Relaxed structures from a DFT study of Sc on Ge's site in GeSi (F-43m)

They can include metastable forms and reference structures, such as a clean host or a free molecule. Learned potentials proposed many of the starting structures, and made any amorphous part.

A periodic cell (Ge63ScSi64, charge +1), relaxed in r2SCAN:
128
Lattice="-11.0936 0 11.0936 0 11.0936 11.0936 -11.0936 11.0936 0" pbc="T T T"
Ge -5.564 2.785 2.779
Ge -2.768 5.522 2.767
Ge -8.321 5.565 2.771
Ge -11.089 8.296 2.823
Ge -5.535 8.305 2.771
Ge -2.892 0.097 2.892
Si -4.164 4.158 4.163
Si -6.931 6.938 4.162
Si -9.693 9.709 4.181
Si -12.467 12.5 4.192
Ge -5.548 0.013 5.548
Ge -8.317 2.786 5.529
Ge -5.547 5.548 5.547
Ge -2.771 8.305 5.534
Ge -5.546 11.07 5.547
Ge -8.321 13.845 5.542
Ge -11.097 16.604 5.52
Ge -2.779 2.785 5.564
Ge -13.864 8.307 5.566
Ge -8.321 8.304 5.561
Ge -11.099 11.082 5.558
Si -6.93 4.157 6.93
Si -9.707 6.912 6.943
Si -4.162 6.939 6.931
Si -12.474 9.692 6.947
Si -6.941 9.7 6.941
Si -15.247 12.473 6.941
Si -9.709 12.471 6.939
Si -12.478 15.256 6.946
Ge -8.202 0.102 8.203
Ge -5.529 2.786 8.316
Ge -8.326 5.518 8.327
Ge -2.771 5.565 8.32
Ge -16.624 8.308 8.324
Ge -11.092 8.299 8.328
Ge -5.561 8.304 8.322
Ge -13.866 11.082 8.321
Ge -8.328 11.085 8.327
Ge -2.773 11.096 8.321
Ge -5.542 13.846 8.32
Ge -11.1 13.856 8.322
Ge -8.315 16.614 8.315
Si -9.708 4.118 9.709
Si -12.473 6.908 9.714
Si -6.943 6.912 9.707
Si -15.24 9.691 9.713
Si -9.709 9.691 9.709
Si -4.181 9.709 9.693
Si -17.994 12.501 9.722
Si -12.479 12.464 9.708
Si -6.939 12.471 9.708
Si -9.704 15.233 9.703
Si -15.239 15.258 9.708
Si -12.46 18.024 9.723
Ge -11.094 5.51 11.094
Ge -19.359 8.297 11.093
Ge -13.86 8.299 11.095
Ge -8.328 8.299 11.092
Ge -2.823 8.296 11.089
Ge -16.628 11.081 11.088
Ge -11.094 11.079 11.094
Ge -5.559 11.082 11.099
Ge -19.454 13.806 11.115
Ge -13.864 13.856 11.087
Ge -8.322 13.856 11.099
Ge -16.664 16.606 11.088
Ge -11.093 16.616 11.092
Ge -5.52 16.603 11.097
Sc -11.09 21.441 11.094
Si -20.874 12.333 12.408
Si -12.48 4.12 12.48
Si -15.245 6.913 12.48
Si -9.714 6.907 12.474
Si -18.008 9.711 12.494
Si -12.478 9.691 12.478
Si -6.948 9.691 12.474
Si -15.248 12.47 12.478
Si -9.708 12.465 12.478
Si -4.193 12.5 12.466
Si -18.048 15.209 12.477
Si -12.482 15.232 12.482
Si -6.946 15.257 12.478
Si -15.288 17.975 12.501
Si -9.724 18.024 12.459
Si -12.83 20.615 12.83
Ge -22.166 13.806 13.824
Ge -11.095 8.298 13.859
Ge -5.565 8.308 13.864
Ge -19.415 11.098 13.867
Ge -13.86 11.084 13.86
Ge -8.322 11.082 13.866
Ge -16.646 13.844 13.865
Ge -11.087 13.856 13.864
Ge -19.424 16.611 13.857
Ge -13.87 16.612 13.87
Si -12.48 6.913 15.245
Si -15.246 9.699 15.246
Si -9.713 9.691 15.239
Si -12.478 12.47 15.248
Si -6.942 12.473 15.248
Si -20.805 15.206 15.231
Si -9.709 15.258 15.239
Si -18.036 17.993 15.247
Si -18.02 12.457 15.262
Si -15.26 15.223 15.26
Si -12.501 17.975 15.288
Si -15.298 20.76 15.299
Ge -8.323 8.308 16.623
Ge -11.088 11.081 16.627
Ge -13.866 13.844 16.645
Ge -16.64 16.624 16.64
Ge -11.089 16.606 16.666
Si -12.493 9.71 18.008
Si -15.261 12.457 18.021
Si -9.722 12.501 17.994
Si -18.022 15.225 18.021
Si -12.479 15.208 18.049
Si -20.782 17.972 17.99
Si -15.248 17.992 18.036
Si -17.987 20.762 17.987
Ge -11.093 8.296 19.359
Ge -13.857 16.611 19.425
Ge -11.114 13.806 19.456
Si -20.454 20.621 20.452
Si -15.231 15.205 20.804
Si -17.99 17.972 20.783
Si -12.407 12.331 20.874
Ge -13.823 13.806 22.167

A periodic cell (Ge63ScSi64, atomic moments summing to 0.6 μB), relaxed in r2SCAN:
128
Lattice="-11.0936 0 11.0936 0 11.0936 11.0936 -11.0936 11.0936 0" pbc="T T T"
Ge -5.546 5.546 0.003
Ge -2.821 0.039 2.827
Ge -5.538 2.764 2.772
Ge -8.308 5.534 2.777
Ge -11.025 8.246 2.832
Si -4.145 4.149 4.154
Si -6.919 6.923 4.16
Si -9.676 9.715 4.169
Si -12.446 12.486 4.165
Ge -5.535 5.53 5.545
Ge -13.857 8.314 5.549
Ge -8.308 8.306 5.549
Ge -5.545 11.084 5.543
Ge -13.859 13.854 5.546
Ge -11.091 16.633 5.546
Ge -11.078 5.527 5.557
Ge -16.652 11.09 5.56
Ge -11.084 11.08 5.552
Si -6.924 4.147 6.933
Si -9.697 6.924 6.935
Si -4.15 6.924 6.928
Si -12.471 9.697 6.938
Si -6.924 9.697 6.932
Si -15.248 12.469 6.933
Si -9.695 12.472 6.932
Si -12.474 15.243 6.932
Ge -11.079 2.791 8.29
Ge -8.311 5.537 8.319
Ge -11.085 8.309 8.322
Ge -5.539 8.309 8.316
Ge -13.862 11.083 8.321
Ge -8.312 11.083 8.318
Ge -16.636 13.851 8.323
Ge -11.087 13.856 8.318
Ge -13.862 16.629 8.319
Si -9.696 4.149 9.703
Si -12.473 6.923 9.707
Si -6.927 6.925 9.703
Si -15.249 9.694 9.705
Si -9.699 9.698 9.705
Si -4.159 9.721 9.686
Si -18.027 12.463 9.704
Si -12.471 12.468 9.705
Si -6.928 12.474 9.702
Si -15.247 15.238 9.705
Si -9.694 15.241 9.7
Si -12.449 18.007 9.686
Ge -2.827 8.248 11.043
Ge -11.085 5.533 11.089
Ge -13.861 8.309 11.092
Ge -8.315 8.309 11.091
Ge -16.637 11.078 11.091
Ge -11.089 11.081 11.094
Ge -5.545 11.085 11.091
Ge -19.401 13.863 11.091
Ge -13.862 13.851 11.091
Ge -8.313 13.857 11.095
Ge -16.652 16.611 11.084
Ge -11.084 16.621 11.09
Sc -11.351 22.025 11.278
Si -12.47 4.148 12.479
Si -15.247 6.925 12.482
Si -9.702 6.922 12.478
Si -18.023 9.693 12.479
Si -12.476 9.695 12.481
Si -6.931 9.699 12.477
Si -20.753 12.505 12.507
Si -15.249 12.463 12.477
Si -9.701 12.469 12.478
Si -4.158 12.489 12.453
Si -18.023 15.237 12.477
Si -12.47 15.234 12.475
Si -6.925 15.244 12.479
Si -15.282 17.979 12.482
Si -9.675 18.002 12.454
Si -12.805 20.44 12.822
Ge -13.854 5.538 13.861
Ge -16.632 8.315 13.866
Ge -11.087 8.31 13.867
Ge -19.386 11.102 13.871
Ge -13.862 11.082 13.868
Ge -8.316 11.084 13.867
Ge -22.152 13.879 13.871
Ge -16.634 13.853 13.863
Ge -11.085 13.854 13.869
Ge -19.408 16.627 13.862
Ge -13.853 16.625 13.86
Ge -16.636 19.407 13.862
Si -15.244 15.238 15.248
Si -12.476 6.925 15.253
Si -15.248 9.696 15.257
Si -9.7 9.695 15.254
Si -18.011 12.469 15.262
Si -12.471 12.465 15.254
Si -6.927 12.471 15.251
Si -9.697 15.241 15.254
Si -20.796 15.259 15.267
Si -18.022 18.014 15.251
Si -12.476 17.986 15.283
Si -15.28 20.787 15.284
Ge -13.855 8.316 16.642
Ge -11.084 11.08 16.643
Ge -19.405 13.861 16.636
Ge -13.858 13.854 16.639
Ge -8.313 13.854 16.641
Ge -16.63 16.628 16.633
Ge -19.406 19.402 16.641
Si -12.467 9.694 18.033
Si -15.265 12.47 18.008
Si -9.696 12.465 18.028
Si -18.021 15.245 18.024
Si -12.476 15.252 18.017
Si -20.798 18.006 18.014
Si -15.249 18.017 18.025
Si -18.025 20.793 18.027
Ge -13.868 11.108 19.383
Ge -16.632 13.861 19.411
Ge -19.405 16.635 19.409
Ge -13.862 16.633 19.413
Ge -22.149 19.402 19.401
Ge -16.639 19.404 19.41
Ge -19.406 22.167 19.411
Si -12.526 12.558 20.716
Si -15.27 15.267 20.801
Si -18.012 18.008 20.801
Si -20.772 20.778 20.788
Ge -13.873 13.892 22.161
Ge -19.389 19.401 22.161

A periodic cell (Ge26ScSi27, charge -1), relaxed in r2SCAN:
54
Lattice="-8.3202 0 8.3202 0 8.3202 8.3202 -8.3202 8.3202 0" pbc="T T T"
Sc -7.71 7.651 0.602
Si -4.195 4.21 4.127
Si -6.968 6.983 4.095
Si -9.726 9.734 4.144
Ge -2.808 2.803 5.512
Ge -5.583 5.596 5.508
Ge -8.341 8.338 5.527
Si -6.945 4.18 6.896
Si -9.714 6.944 6.928
Si -4.161 6.96 6.898
Si -12.495 9.733 6.915
Si -6.938 9.712 6.926
Si -9.729 12.494 6.911
Ge -5.525 2.837 8.298
Ge -8.326 5.546 8.315
Ge -2.858 5.494 8.287
Ge -11.114 8.337 8.302
Ge -5.55 8.317 8.316
Ge -8.344 11.1 8.296
Si -9.746 4.182 9.697
Si -6.935 6.932 9.708
Si -12.545 6.982 9.676
Si -9.713 9.712 9.703
Si -4.182 9.744 9.696
Si -15.249 9.917 9.712
Si -12.477 12.454 9.72
Si -6.979 12.537 9.66
Si -9.959 15.212 9.737
Ge -8.343 2.838 11.116
Ge -11.132 5.596 11.062
Ge -8.325 8.318 11.094
Ge -2.847 8.348 11.131
Ge -13.862 8.456 11.101
Ge -11.081 11.08 11.125
Ge -5.587 11.145 11.058
Ge -13.863 13.854 11.096
Ge -8.428 13.859 11.095
Si -9.741 6.96 12.483
Si -6.945 9.742 12.465
Si -15.241 12.456 12.481
Si -12.464 15.236 12.491
Si -12.398 9.677 12.563
Si -9.666 12.405 12.56
Ge -8.35 5.494 13.782
Ge -5.503 8.344 13.79
Ge -13.838 11.081 13.878
Ge -11.079 13.829 13.881
Ge -10.959 8.376 14.004
Ge -8.337 10.969 13.986
Si -15.212 15.206 14.997
Si -12.398 12.4 15.292
Si -9.369 9.416 15.597
Ge -13.858 13.854 16.535
Ge -10.977 10.967 16.627

A periodic cell (Ge63ScSi64, charge -1), relaxed in r2SCAN:
128
Lattice="-11.0936 0 11.0936 0 11.0936 11.0936 -11.0936 11.0936 0" pbc="T T T"
Sc -10.548 10.508 0.542
Ge -2.853 0.018 2.836
Si -6.948 6.953 4.145
Si -9.738 9.745 4.111
Si -4.171 4.174 4.153
Si -12.488 12.493 4.157
Ge -2.783 2.781 5.543
Ge -0.003 5.54 5.542
Ge -5.558 5.56 5.535
Ge -8.344 8.348 5.509
Ge -11.106 11.103 5.543
Ge -13.868 8.304 5.562
Ge -8.309 13.868 5.559
Si -6.94 4.174 6.922
Si -4.17 6.945 6.923
Si -9.71 6.951 6.915
Si -12.482 9.709 6.934
Si -6.946 9.714 6.918
Si -15.256 12.486 6.93
Si -9.708 12.482 6.932
Si -12.486 15.256 6.931
Ge -8.256 0.017 8.239
Ge -0.019 8.251 8.235
Ge -5.55 2.781 8.31
Ge -2.783 5.549 8.31
Ge -8.327 5.564 8.305
Ge -16.625 8.304 8.319
Ge -11.096 8.319 8.321
Ge -5.559 8.33 8.309
Ge -13.87 11.096 8.318
Ge -8.319 11.096 8.321
Ge -11.097 13.866 8.317
Ge -8.31 16.624 8.318
Si -9.707 4.167 9.683
Si -12.476 6.925 9.711
Si -6.934 6.938 9.701
Si -15.253 9.709 9.705
Si -9.706 9.708 9.705
Si -4.16 9.715 9.687
Si -18.029 12.493 9.698
Si -12.481 12.482 9.705
Si -6.923 12.478 9.712
Si -15.255 15.256 9.702
Si -9.708 15.252 9.705
Si -12.488 18.027 9.698
Ge -8.267 2.849 11.077
Ge -11.089 5.535 11.098
Ge -5.551 5.541 11.09
Ge -13.866 8.319 11.091
Ge -8.32 8.317 11.094
Ge -2.858 8.251 11.073
Ge -16.645 11.103 11.081
Ge -11.094 11.091 11.093
Ge -5.539 11.086 11.1
Ge -13.869 13.865 11.09
Ge -8.319 13.865 11.092
Ge -11.104 16.639 11.082
Ge -5.512 16.603 11.09
Si -9.742 18.076 12.445
Si -12.504 4.168 12.48
Si -9.706 6.931 12.481
Si -15.272 6.951 12.477
Si -18.076 9.745 12.45
Si -12.482 9.708 12.481
Si -6.933 9.704 12.482
Si -15.255 12.482 12.479
Si -9.707 12.483 12.48
Si -4.168 12.502 12.481
Si -20.775 12.717 12.506
Si -17.998 15.273 12.487
Si -12.482 15.252 12.479
Si -6.949 15.273 12.477
Si -15.282 17.987 12.485
Si -12.743 20.751 12.525
Ge -16.678 8.348 13.843
Ge -8.345 16.681 13.842
Ge -11.11 2.849 13.92
Ge -13.882 5.564 13.861
Ge -11.093 8.317 13.866
Ge -13.866 11.096 13.868
Ge -8.32 11.091 13.867
Ge -19.421 11.198 13.859
Ge -16.628 13.868 13.878
Ge -11.096 13.865 13.868
Ge -5.564 13.881 13.861
Ge -19.41 16.638 13.871
Ge -13.868 16.624 13.877
Ge -16.641 19.405 13.871
Ge -11.187 19.419 13.862
Si -15.268 9.713 15.242
Si -9.71 15.273 15.238
Si -12.486 6.938 15.253
Si -9.705 9.705 15.254
Si -17.995 12.484 15.286
Si -12.476 12.478 15.264
Si -6.937 12.487 15.25
Si -15.234 15.234 15.282
Si -20.794 15.272 15.282
Si -18.019 18.018 15.261
Si -12.482 17.995 15.285
Si -15.276 20.791 15.289
Ge -13.876 8.33 16.629
Ge -11.087 11.086 16.648
Ge -5.549 11.094 16.638
Ge -8.326 13.881 16.624
Ge -19.409 19.405 16.639
Ge -16.604 11.1 16.676
Ge -13.848 13.847 16.681
Ge -16.63 16.627 16.651
Ge -11.097 16.604 16.674
Si -12.499 9.715 18.029
Si -9.706 12.502 18.021
Si -17.999 15.234 18.047
Si -20.795 17.987 17.998
Si -15.233 17.996 18.048
Si -17.991 20.79 18.003
Si -15.185 12.437 18.096
Si -12.435 15.187 18.095
Ge -16.599 13.847 19.432
Ge -13.846 16.597 19.433
Ge -13.748 11.122 19.534
Ge -11.104 13.752 19.524
Si -20.751 20.748 20.535
Si -15.184 15.187 20.845
Si -17.994 17.993 20.799
Si -12.18 12.204 21.103
Ge -19.417 19.417 22.095
Ge -13.756 13.752 22.178

A periodic cell (Ge26ScSi27, charge -1), relaxed in r2SCAN:
54
Lattice="-8.3202 0 8.3202 0 8.3202 8.3202 -8.3202 8.3202 0" pbc="T T T"
Ge -0.115 2.75 2.761
Ge -5.505 8.257 2.812
Si -4.182 4.171 4.133
Si -6.972 6.905 4.144
Si -9.784 9.664 4.147
Ge -2.784 2.79 5.525
Ge -5.538 5.568 5.542
Ge -8.349 8.309 5.53
Ge -5.566 11.059 5.53
Si -6.963 4.171 6.874
Si -9.74 6.907 6.901
Si -4.123 6.938 6.934
Si -12.48 9.672 6.854
Si -6.954 9.694 6.926
Si -9.714 12.518 6.919
Ge -5.566 2.744 8.188
Ge -8.34 5.531 8.3
Ge -11.106 8.312 8.293
Ge -5.555 8.299 8.303
Ge -8.342 11.094 8.294
Ge -11.089 13.85 8.342
Sc -16.088 8.633 8.944
Si -9.76 4.171 9.683
Si -12.484 6.905 9.676
Si -6.951 6.923 9.692
Si -9.709 9.697 9.688
Si -4.182 9.718 9.687
Si -12.526 12.414 9.665
Si -6.961 12.504 9.675
Si -9.721 15.313 9.651
Si -14.494 10.501 10.456
Ge -5.591 5.482 11.056
Ge -11.085 5.571 11.112
Ge -8.335 8.302 11.091
Ge -2.832 8.273 11.065
Ge -11.114 11.055 11.074
Ge -5.581 11.103 11.06
Ge -8.387 13.86 11.059
Si -12.534 15.216 12.431
Si -9.698 6.944 12.53
Si -12.44 9.665 12.526
Si -6.952 9.72 12.466
Si -15.301 12.431 12.459
Si -9.725 12.451 12.461
Ge -5.566 8.282 13.815
Ge -11.134 13.835 13.826
Ge -8.369 11.06 13.869
Ge -16.603 13.888 13.905
Ge -10.997 8.365 13.968
Si -12.496 12.452 15.239
Si -15.281 15.357 15.284
Si -9.531 9.648 15.438
Ge -11.094 11.063 16.599
Ge -13.889 13.864 16.581

A periodic cell (Ge26ScSi27, charge +1), relaxed in r2SCAN:
54
Lattice="-8.3202 0 8.3202 0 8.3202 8.3202 -8.3202 8.3202 0" pbc="T T T"
Ge -5.527 2.789 2.792
Ge -11.064 8.338 2.808
Si -6.982 6.962 4.099
Si -4.161 4.205 4.159
Si -9.69 9.759 4.167
Ge -2.777 2.819 5.542
Ge -5.546 5.633 5.495
Ge -8.324 8.344 5.54
Ge -11.052 5.509 5.592
Ge -13.833 8.344 5.577
Ge -8.258 2.723 5.735
Si -6.887 4.255 6.925
Si -9.697 6.954 6.945
Si -4.169 6.985 6.886
Si -6.931 9.709 6.936
Si -12.471 9.761 6.95
Si -9.7 12.498 6.941
Sc -1.31 7.186 7.019
Ge -5.557 2.837 8.316
Ge -8.296 5.599 8.344
Ge -11.102 8.345 8.317
Ge -5.513 8.362 8.34
Ge -8.314 11.105 8.33
Ge -10.907 2.713 8.381
Ge -11.176 13.843 8.423
Si -15.516 9.801 9.443
Si -9.719 4.252 9.749
Si -12.545 6.966 9.659
Si -6.915 6.978 9.727
Si -9.705 9.707 9.712
Si -4.104 9.714 9.732
Si -6.921 12.466 9.72
Si -12.514 12.438 9.778
Si -9.654 15.241 9.768
Ge -14.105 8.373 10.859
Ge -8.326 2.838 11.081
Ge -11.147 5.632 11.089
Ge -5.532 5.591 11.111
Ge -8.302 8.362 11.131
Ge -11.098 11.065 11.127
Ge -8.357 13.784 11.147
Si -12.646 9.66 12.318
Si -15.188 12.44 12.449
Si -9.762 6.985 12.471
Si -6.909 9.719 12.537
Si -12.432 15.216 12.53
Si -9.687 12.351 12.594
Ge -11.129 8.652 13.833
Ge -16.544 13.848 13.786
Ge -13.838 11.068 13.864
Si -12.368 12.351 15.274
Si -15.195 15.25 15.3
Si -8.963 9.567 15.984
Ge -13.821 13.79 16.606

A periodic cell (Ge26ScSi27, charge +1), relaxed in r2SCAN:
54
Lattice="-8.3202 0 8.3202 0 8.3202 8.3202 -8.3202 8.3202 0" pbc="T T T"
Ge -2.731 0.09 2.704
Ge -8.343 5.663 2.694
Ge -2.818 5.526 2.806
Ge -5.55 8.315 2.835
Ge -8.358 11.1 2.84
Si -4.221 4.161 4.196
Si -6.964 6.938 4.193
Si -9.754 9.735 4.22
Ge -0.031 5.491 5.506
Ge -2.842 2.786 5.59
Ge -11.091 5.548 5.561
Ge -5.608 5.53 5.578
Ge -8.354 8.326 5.572
Ge -2.841 8.313 5.554
Ge -5.569 11.09 5.562
Si -4.224 6.935 6.937
Si -9.74 12.486 6.944
Si -6.992 4.139 6.965
Si -9.726 6.937 6.961
Si -12.517 9.685 6.976
Si -6.97 9.72 6.95
Sc -7.293 0.96 7.314
Ge -2.717 5.663 8.3
Ge -5.592 8.326 8.334
Ge -8.355 11.102 8.335
Ge -5.52 13.808 8.339
Ge -8.376 5.522 8.362
Ge -11.13 8.291 8.361
Ge -13.868 11.135 8.427
Ge -2.846 11.089 8.355
Si -9.56 15.514 9.516
Si -9.756 4.131 9.746
Si -12.522 6.919 9.744
Si -6.976 6.937 9.71
Si -9.731 9.702 9.715
Si -4.248 9.739 9.739
Si -12.422 12.548 9.73
Si -6.971 12.492 9.722
Si -15.388 9.597 9.86
Ge -5.571 5.554 11.076
Ge -8.376 8.289 11.114
Ge -11.111 11.086 11.102
Ge -5.623 11.107 11.146
Si -9.736 12.544 12.416
Si -12.403 15.212 12.392
Si -9.759 6.92 12.511
Si -12.502 9.717 12.504
Si -7 9.686 12.507
Si -15.252 12.465 12.474
Ge -13.817 16.569 13.795
Ge -8.464 11.11 13.871
Si -12.477 12.458 15.247
Si -15.25 15.058 15.239
Si -9.852 9.557 15.421

A periodic cell (Ge63ScSi64, charge +1), relaxed in r2SCAN:
128
Lattice="-11.0936 0 11.0936 0 11.0936 11.0936 -11.0936 11.0936 0" pbc="T T T"
Ge -5.537 5.537 -0.001
Ge -2.678 0.049 2.677
Ge -11.068 8.415 2.674
Ge -5.563 2.777 2.787
Ge -8.316 5.532 2.782
Ge -2.771 5.537 2.772
Ge -5.54 8.308 2.774
Ge -8.273 11.087 2.822
Ge -11.092 13.904 2.83
Si -4.163 4.158 4.162
Si -6.933 6.928 4.16
Si -9.69 9.699 4.167
Si -12.483 12.498 4.181
Ge -5.501 0.011 5.502
Ge -5.548 5.542 5.546
Ge -11.083 5.578 5.508
Ge -13.834 8.34 5.512
Ge -2.774 8.308 5.541
Ge -11.08 11.097 5.539
Ge -11.092 16.631 5.54
Ge -8.331 2.761 5.569
Ge -2.788 2.778 5.562
Ge -8.316 8.305 5.554
Si -6.937 4.154 6.934
Si -9.708 6.926 6.94
Si -4.163 6.927 6.932
Si -12.466 9.716 6.926
Si -6.929 9.702 6.928
Si -15.26 12.477 6.945
Si -9.696 12.481 6.929
Si -12.477 15.25 6.934
Ge -5.574 2.76 8.329
Ge -8.327 5.522 8.324
Ge -2.784 5.53 8.314
Ge -13.864 5.556 8.313
Ge -16.603 8.303 8.314
Ge -11.089 8.322 8.318
Ge -5.558 8.303 8.314
Ge -13.857 11.092 8.319
Ge -8.312 11.091 8.312
Ge -2.818 11.086 8.278
Ge -11.082 13.866 8.314
Ge -11.096 19.345 8.258
Si -9.724 4.134 9.721
Si -12.47 6.931 9.701
Si -6.943 6.924 9.707
Si -15.237 9.704 9.704
Si -9.701 9.711 9.701
Si -4.171 9.698 9.687
Si -18.043 12.446 9.729
Si -12.471 12.484 9.701
Si -6.928 12.481 9.697
Si -15.259 15.239 9.705
Si -9.699 15.255 9.7
Si -12.484 18.01 9.688
Sc -10.098 0.939 10.112
Ge -11.102 5.537 11.103
Ge -5.505 5.581 11.08
Ge -13.858 8.31 11.094
Ge -8.319 8.322 11.089
Ge -2.674 8.416 11.059
Ge -16.632 11.07 11.103
Ge -11.089 11.093 11.089
Ge -5.539 11.095 11.08
Ge -13.86 13.862 11.089
Ge -8.313 13.865 11.084
Ge -2.824 13.897 11.093
Ge -11.082 16.645 11.083
Ge -8.258 19.347 11.095
Ge -19.389 13.888 11.184
Si -12.283 21.008 12.28
Si -12.483 4.143 12.483
Si -15.247 6.927 12.478
Si -9.701 6.932 12.471
Si -18.024 9.695 12.487
Si -12.472 9.702 12.473
Si -6.927 9.715 12.466
Si -15.24 12.472 12.474
Si -9.701 12.483 12.471
Si -4.182 12.497 12.483
Si -17.97 15.292 12.512
Si -12.467 15.255 12.466
Si -6.934 15.252 12.476
Si -9.69 18.015 12.482
Si -15.187 18.083 12.453
Si -20.87 12.406 12.64
Ge -5.51 8.342 13.835
Ge -13.839 16.666 13.84
Ge -8.309 5.561 13.865
Ge -11.093 8.309 13.86
Ge -13.861 11.078 13.862
Ge -8.319 11.091 13.857
Ge -16.61 13.859 13.87
Ge -11.09 13.863 13.86
Si -12.479 6.927 15.249
Si -9.704 9.703 15.238
Si -12.473 12.472 15.241
Si -15.23 15.276 15.233
Si -17.988 18.036 15.225
Si -12.451 18.082 15.188
Si -15.181 20.815 15.183
Si -15.251 9.7 15.251
Si -17.997 12.486 15.268
Si -6.946 12.476 15.258
Si -9.707 15.242 15.256
Si -20.779 15.274 15.267
Ge -8.312 8.303 16.604
Ge -16.633 11.088 16.637
Ge -11.102 11.07 16.633
Ge -19.401 13.867 16.637
Ge -13.867 13.859 16.614
Ge -16.623 16.645 16.626
Si -12.488 9.695 18.025
Si -15.263 12.485 18.002
Si -9.729 12.45 18.042
Si -18.01 15.254 18.013
Si -12.506 15.289 17.975
Si -20.779 17.995 17.99
Si -15.222 18.035 17.991
Si -17.96 20.742 17.961
Ge -16.634 13.866 19.403
Ge -11.19 13.88 19.394
Ge -19.399 16.63 19.401
Ge -19.372 22.087 19.368
Si -15.263 15.269 20.784
Si -17.989 17.995 20.78
Si -20.819 20.597 20.817
Si -12.627 12.389 20.884

A periodic cell (Ge63ScSi64, atomic moments summing to 0.6 μB), relaxed in r2SCAN:
128
Lattice="-11.0936 0 11.0936 0 11.0936 11.0936 -11.0936 11.0936 0" pbc="T T T"
Ge -5.501 5.5 0.007
Sc -10.76 10.527 0.302
Ge -5.552 2.779 2.776
Ge -2.771 5.544 2.772
Ge -8.324 5.565 2.767
Ge -2.847 0.045 2.855
Si -9.709 9.726 4.144
Si -4.157 4.16 4.161
Si -6.933 6.94 4.159
Si -12.465 12.491 4.178
Ge -8.315 2.781 5.54
Ge -5.546 5.544 5.545
Ge -8.328 8.325 5.535
Ge -2.774 8.313 5.544
Ge -16.634 11.096 5.549
Ge -11.089 16.62 5.539
Ge -11.085 5.505 5.586
Ge -13.857 8.302 5.565
Ge -11.09 11.089 5.556
Ge -5.519 11.086 5.574
Ge -13.864 13.868 5.555
Ge -8.303 13.854 5.561
Si -6.93 4.162 6.936
Si -9.702 6.934 6.933
Si -4.16 6.931 6.933
Si -12.473 9.7 6.944
Si -6.933 9.7 6.931
Si -15.245 12.478 6.94
Si -9.697 12.471 6.942
Si -12.475 15.25 6.94
Ge -8.234 0.052 8.243
Ge -0.016 8.256 8.25
Ge -13.844 5.509 8.342
Ge -8.321 5.544 8.321
Ge -16.62 8.304 8.328
Ge -11.088 8.309 8.329
Ge -5.549 8.313 8.319
Ge -13.86 11.088 8.325
Ge -8.311 11.084 8.329
Ge -5.511 13.841 8.338
Ge -16.629 13.868 8.321
Ge -11.088 13.859 8.323
Ge -13.863 16.638 8.322
Ge -8.307 16.616 8.324
Si -9.699 4.149 9.703
Si -12.468 6.917 9.717
Si -6.93 6.926 9.709
Si -15.241 9.699 9.713
Si -9.699 9.698 9.713
Si -4.158 9.706 9.694
Si -18.004 12.492 9.722
Si -12.474 12.476 9.712
Si -6.92 12.469 9.716
Si -9.699 15.239 9.713
Si -15.245 15.251 9.711
Si -12.472 18.015 9.715
Ge -11.082 5.528 11.104
Ge -13.855 8.309 11.098
Ge -8.315 8.307 11.101
Ge -2.838 8.259 11.081
Ge -16.627 11.088 11.096
Ge -11.088 11.084 11.098
Ge -5.538 11.076 11.104
Ge -2.688 13.778 11.091
Ge -19.375 13.903 11.1
Ge -13.862 13.859 11.098
Ge -8.31 13.855 11.1
Ge -16.643 16.623 11.097
Ge -11.089 16.626 11.095
Si -12.482 4.149 12.487
Si -15.252 6.933 12.484
Si -9.699 6.92 12.487
Si -18.039 9.726 12.477
Si -12.473 9.699 12.487
Si -6.929 9.696 12.487
Si -15.242 12.472 12.489
Si -9.702 12.474 12.485
Si -4.167 12.492 12.48
Si -20.79 12.602 12.486
Si -12.472 15.24 12.486
Si -18.002 15.251 12.493
Si -6.936 15.259 12.484
Si -15.276 17.977 12.494
Si -9.723 18.042 12.465
Si -12.762 20.662 12.662
Ge -16.649 8.324 13.859
Ge -11.084 8.307 13.871
Ge -13.856 11.084 13.876
Ge -8.315 11.083 13.871
Ge -19.417 11.152 13.861
Ge -22.179 13.9 13.901
Ge -16.625 13.854 13.882
Ge -11.085 13.857 13.876
Ge -19.405 16.627 13.875
Ge -13.862 16.616 13.88
Ge -16.637 19.4 13.874
Ge -11.129 19.391 13.9
Si -9.701 15.26 15.249
Si -12.476 6.926 15.255
Si -15.255 9.701 15.253
Si -9.699 9.697 15.257
Si -18 12.465 15.279
Si -12.469 12.47 15.266
Si -6.932 12.478 15.254
Si -20.787 15.248 15.275
Si -15.234 15.226 15.281
Si -18.016 18.008 15.264
Si -12.479 17.977 15.295
Si -15.271 20.779 15.293
Ge -11.082 11.077 16.648
Ge -19.406 19.401 16.643
Ge -13.849 13.841 16.675
Ge -16.625 16.624 16.654
Si -12.492 9.708 18.026
Si -9.707 12.494 18.017
Si -17.998 15.227 18.045
Si -20.786 17.974 18
Si -15.23 17.994 18.049
Si -17.985 20.78 18.006
Si -15.209 12.439 18.071
Si -12.449 15.195 18.082
Ge -13.792 11.109 19.488
Ge -11.097 13.783 19.493
Si -20.589 20.634 20.493
Si -15.193 15.191 20.83
Si -17.979 17.972 20.799
Si -12.281 12.28 20.993
Ge -19.373 19.385 22.155
